Relaxed structures: K2CoV2O7

One point defect at a time was put into K2CoV2O7: O vacancy (next to 1 Co and 1 V); Cu interstitial. The perfect cell has 24 atoms. Its lattice was held, and the atoms relaxed.

K2CoV2O7 (P-421m), spin-polarized, relaxed in r2SCAN:
{"group": "P-42_1m", "cell": {"a": 8.421, "c": 5.575}, "sites": [["Co", "2a", 0, 0, 0], ["K", "4e", 0.1604, 0.6604, 0.4905], ["O", "2c", 0, 0.5, 0.8446], ["O", "4e", 0.145, 0.355, 0.2473], ["O", "8f", 0.0891, 0.1779, 0.8318], ["V", "4e", 0.1427, 0.3573, 0.9519]]}

K2CoV2O7 (P-421m), spin-polarized, relaxed in PBEsol:
{"group": "P-42_1m", "cell": {"a": 8.372, "c": 5.566}, "sites": [["Co", "2a", 0, 0, 0], ["K", "4e", 0.1609, 0.6609, 0.49], ["O", "2c", 0, 0.5, 0.8439], ["O", "4e", 0.1442, 0.3558, 0.2507], ["O", "8f", 0.0896, 0.1753, 0.8351], ["V", "4e", 0.1429, 0.3571, 0.9543]]}

K2CoV2O7 (P-421m), spin-polarized, relaxed in HSE06:
{"group": "P-42_1m", "cell": {"a": 8.47, "c": 5.647}, "sites": [["Co", "2a", 0, 0, 0], ["K", "4e", 0.1621, 0.6621, 0.4904], ["O", "2c", 0, 0.5, 0.8446], ["O", "4e", 0.1445, 0.3555, 0.2377], ["O", "8f", 0.089, 0.1813, 0.8327], ["V", "4e", 0.1417, 0.3583, 0.949]]}

A neutral O vacancy (next to 1 Co and 1 V) in K2CoV2O7 (P-421m), 24-atom cell, spin-polarized, relaxed in r2SCAN:
23
Lattice="0 0 5.5751 8.421 0 0 0 8.421 0" pbc="T T T"
Co 4.416 4.012 0.005
Co 8.278 0.306 0.089
V 5.673 0.744 0.14
V 1.23 3.26 0.169
O 0.272 4.714 0.582
O 2.816 3.355 0.847
O 5.87 4.971 0.835
O 0.508 1.838 0.889
O 2.971 7.114 1.563
O 5.463 0.844 1.755
K 7.052 2.953 2.673
K 2.8 1.259 2.775
K 5.269 6.754 2.838
K 1.383 5.534 2.956
O 7.209 5.309 3.866
O 1.28 3.084 4.105
O 3.465 5.604 4.808
O 1.449 7.664 4.906
O 4.23 8.293 4.95
O 5.466 2.328 5.053
V 7.177 5.647 5.487
V 2.98 7.129 5.485
O 6.851 7.581 5.469

A neutral O vacancy (next to 1 Co and 1 V) in K2CoV2O7 (P-421m), 24-atom cell, spin-polarized, relaxed in PBEsol (doubtful):
23
Lattice="0 0 5.566 8.3719 0 0 0 8.3719 0" pbc="T T T"
Co 8.152 0.292 0.031
O 6.861 7.404 0.001
V 1.204 3.247 0.101
V 5.695 0.774 0.168
O 0.246 4.751 0.593
O 0.433 1.82 0.719
O 5.828 4.9 0.724
O 2.78 3.301 0.8
O 2.97 7.118 1.592
O 5.471 0.841 1.791
K 2.835 1.275 2.775
K 7.064 2.8 2.759
K 5.229 6.705 2.822
K 1.369 5.599 2.964
O 7.098 5.21 3.904
O 1.274 3.148 4.02
O 3.418 5.565 4.839
O 1.461 7.682 4.924
O 4.288 8.226 4.955
O 5.402 2.357 5.124
Co 4.336 3.975 5.537
V 7.157 5.598 5.501
V 2.985 7.122 5.499

A neutral Cu interstitial in K2CoV2O7 (P-421m), 24-atom cell, spin-polarized, relaxed in r2SCAN:
25
Lattice="0 0 5.5751 8.421 0 0 0 8.421 0" pbc="T T T"
Co 8.375 8.336 0.018
Co 4.246 4.332 0.109
V 1.204 3.042 0.164
V 7.081 5.382 0.387
O 0.83 1.453 0.778
O 8.359 4.102 0.793
O 2.681 3.542 0.892
O 7.635 6.906 1.051
O 5.37 1.391 1.32
O 5.588 4.858 1.393
O 2.963 7.289 1.357
K 2.877 1.437 2.614
K 7.592 2.237 2.668
K 1.355 5.538 2.76
K 5.539 7.25 2.781
Cu 5.419 4.103 3.101
O 1.258 3.07 4.08
O 6.723 5.289 4.313
O 5.015 2.89 4.517
O 1.426 7.58 4.608
O 4.081 0.202 4.694
O 6.839 0.694 4.668
O 3.568 5.828 4.655
V 5.362 1.329 5.25
V 2.976 7.304 5.285

A neutral Cu interstitial in K2CoV2O7 (P-421m), 24-atom cell, spin-polarized, relaxed in PBEsol (doubtful):
25
Lattice="0 0 5.566 8.3719 0 0 0 8.3719 0" pbc="T T T"
Co 4.241 4.309 0.016
V 1.214 3.039 0.089
Co 8.295 8.268 0.052
V 6.992 5.278 0.44
O 0.831 1.46 0.657
O 2.708 3.515 0.792
O 8.318 4.134 0.791
O 7.469 6.827 0.981
O 5.356 1.376 1.376
O 5.556 4.776 1.389
O 2.957 7.284 1.415
K 2.886 1.454 2.572
K 7.594 2.063 2.669
K 1.423 5.543 2.765
K 5.448 7.238 2.805
Cu 5.436 4.09 3.112
O 1.247 3.107 3.995
O 6.627 5.312 4.368
O 5.095 2.895 4.518
O 4.018 0.244 4.702
O 6.787 0.611 4.715
O 3.531 5.804 4.665
O 1.384 7.544 4.664
V 5.336 1.313 5.284
V 2.945 7.285 5.32

A neutral Cu interstitial in K2CoV2O7 (P-421m), 24-atom cell, spin-polarized, relaxed in HSE06:
25
Lattice="0 0 5.6472 8.4704 0 0 0 8.4704 0" pbc="T T T"
Co 8.426 8.388 0.028
Co 4.281 4.351 0.12
V 1.193 3.067 0.191
V 7.132 5.427 0.406
O 0.816 1.5 0.795
O 8.429 4.125 0.831
O 2.673 3.544 0.883
O 7.695 6.94 1.076
O 5.406 1.384 1.256
O 2.975 7.37 1.323
O 5.639 4.867 1.407
K 2.881 1.45 2.647
K 7.645 2.266 2.71
K 1.36 5.6 2.803
K 5.602 7.235 2.834
Cu 5.411 4.055 3.09
O 1.243 3.093 4.197
O 6.762 5.326 4.431
O 5.033 2.877 4.571
O 4.128 0.192 4.74
O 6.861 0.713 4.711
O 3.572 5.887 4.748
O 1.473 7.656 4.668
V 5.393 1.327 5.281
V 3.003 7.364 5.342
